Relaxed structures: Zn3Se2Te

One point defect at a time was put into Zn3Se2Te: Te-on-Se antisite (site 1 of 2); Se-on-Te antisite; Cu interstitial. The perfect cell has 24 atoms. Its lattice was held, and the atoms relaxed.

A neutral Te-on-Se antisite (site 1 of 2) in Zn3Se2Te (P3m1), 24-atom cell, relaxed in r2SCAN (VASP):
{"group": "P3m1", "cell": {"a": 8.238, "c": 10.074}, "sites": [["Se", "1b", "1/3", "2/3", 0.4036], ["Se", "3d", 0.3362, 0.1681, 0.4128], ["Se", "3d", 0.5004, 0.0008, 0.09], ["Te", "1a", 0, 0, 0.0895], ["Te", "1c", "2/3", "1/3", 0.7544], ["Te", "3d", 0.1685, 0.3371, 0.7484], ["Zn", "1a", 0, 0, 0.3472], ["Zn", "1b", "1/3", "2/3", 0.6439], ["Zn", "1c", "2/3", "1/3", 0.0137], ["Zn", "3d", 0.174, 0.3479, 0.0092], ["Zn", "3d", 0.3347, 0.1673, 0.6548], ["Zn", "3d", 0.5007, 0.0013, 0.334]]}

A neutral Te-on-Se antisite (site 1 of 2) in Zn3Se2Te (P3m1), 24-atom cell, relaxed in PBEsol (VASP):
{"group": "P3m1", "cell": {"a": 8.19, "c": 10.02}, "sites": [["Se", "1c", "2/3", "1/3", 0.404], ["Se", "3d", 0.1652, 0.3304, 0.4126], ["Se", "3d", 0.3326, 0.1663, 0.0898], ["Te", "1a", 0, 0, 0.7551], ["Te", "1b", "1/3", "2/3", 0.0892], ["Te", "3d", 0.5018, 0.0035, 0.7487], ["Zn", "1a", 0, 0, 0.0142], ["Zn", "1b", "1/3", "2/3", 0.3469], ["Zn", "1c", "2/3", "1/3", 0.6446], ["Zn", "3d", 0.1658, 0.3316, 0.6547], ["Zn", "3d", 0.3326, 0.1663, 0.334], ["Zn", "3d", 0.5072, 0.0144, 0.0089]]}

A neutral Se-on-Te antisite in Zn3Se2Te (P3m1), 24-atom cell, relaxed in r2SCAN (VASP):
{"group": "P3m1", "cell": {"a": 8.238, "c": 10.074}, "sites": [["Se", "1a", 0, 0, 0.4056], ["Se", "1b", "1/3", "2/3", 0.7503], ["Se", "1c", "2/3", "1/3", 0.0934], ["Se", "3d", 0.0027, 0.5014, 0.4131], ["Se", "3d", 0.1683, 0.3366, 0.0864], ["Te", "3d", 0.3335, 0.1667, 0.7512], ["Zn", "1a", 0, 0, 0.6497], ["Zn", "1b", "1/3", "2/3", 0.9998], ["Zn", "1c", "2/3", "1/3", 0.3395], ["Zn", "3d", 0.0141, 0.507, 0.6579], ["Zn", "3d", 0.1682, 0.3363, 0.3317], ["Zn", "3d", 0.3333, 0.1667, 0.0136]]}

A neutral Se-on-Te antisite in Zn3Se2Te (P3m1), 24-atom cell, relaxed in PBEsol (VASP):
{"group": "P3m1", "cell": {"a": 8.19, "c": 10.02}, "sites": [["Se", "1a", 0, 0, 0.4056], ["Se", "1b", "1/3", "2/3", 0.7503], ["Se", "1c", "2/3", "1/3", 0.093], ["Se", "3d", 0.0026, 0.5013, 0.413], ["Se", "3d", 0.1683, 0.3366, 0.0864], ["Te", "3d", 0.3335, 0.1668, 0.7514], ["Zn", "1a", 0, 0, 0.6498], ["Zn", "1b", "1/3", "2/3", 0.9997], ["Zn", "1c", "2/3", "1/3", 0.3392], ["Zn", "3d", 0.0138, 0.5069, 0.6578], ["Zn", "3d", 0.1679, 0.3359, 0.3319], ["Zn", "3d", 0.3332, 0.1666, 0.0136]]}

A neutral Cu interstitial in Zn3Se2Te (P3m1), 24-atom cell, spin-polarized, relaxed in r2SCAN (VASP):
25
Lattice="4.1191 -7.1344 0 -8.2381 0 0 0 0 -10.0743" pbc="T T T"
Cu 0.55 -1.965 -8.7
Te -1.931 -3.398 -7.565
Te -0.085 -7.089 -7.538
Te -4.186 -6.891 -7.479
Te -6.083 -3.604 -7.479
Zn 0.031 -4.742 -6.491
Zn -6.273 -1.148 -6.545
Zn -2.114 -1.027 -6.491
Zn -3.901 -4.535 -6.345
Se -0.019 -4.707 -4.067
Se -6.217 -1.116 -4.105
Se -2.109 -1.088 -4.067
Se -4.11 -4.656 -3.955
Zn -0.044 -2.308 -3.465
Zn -2.064 -5.894 -3.305
Zn 2.04 -5.861 -3.318
Zn -4.16 -2.265 -3.305
Se -0.106 -2.344 -0.959
Se -2.104 -5.902 -0.845
Se 2.002 -5.883 -0.848
Se -4.186 -2.296 -0.845
Zn -2.157 -3.528 -0.17
Zn -0.051 -7.069 -0.094
Zn 4.061 -7.045 -0.133
Zn 2.026 -3.52 -0.133

A neutral Cu interstitial in Zn3Se2Te (P3m1), 24-atom cell, spin-polarized, relaxed in PBEsol (VASP):
25
Lattice="4.095 -7.0927 0 -8.1899 0 0 0 0 -10.0198" pbc="T T T"
Cu 0.477 -1.994 -8.592
Te -0.101 -7.056 -7.505
Te -4.165 -6.815 -7.45
Te -6.019 -3.604 -7.45
Te -1.875 -3.352 -7.543
Zn 0.049 -4.725 -6.458
Zn -6.263 -1.157 -6.534
Zn -2.102 -0.999 -6.458
Zn -3.829 -4.481 -6.302
Se -6.174 -1.106 -4.101
Se -0.015 -4.675 -4.044
Se -2.09 -1.08 -4.044
Se -4.081 -4.626 -3.928
Zn -0.03 -2.287 -3.447
Zn -2.048 -5.862 -3.286
Zn 2.03 -5.826 -3.296
Zn -4.135 -2.247 -3.286
Se -0.105 -2.331 -0.944
Se -2.099 -5.878 -0.839
Se 1.987 -5.851 -0.841
Se -4.174 -2.284 -0.839
Zn -2.156 -3.514 -0.176
Zn -0.053 -7.028 -0.098
Zn 4.028 -7.021 -0.125
Zn 1.994 -3.498 -0.125
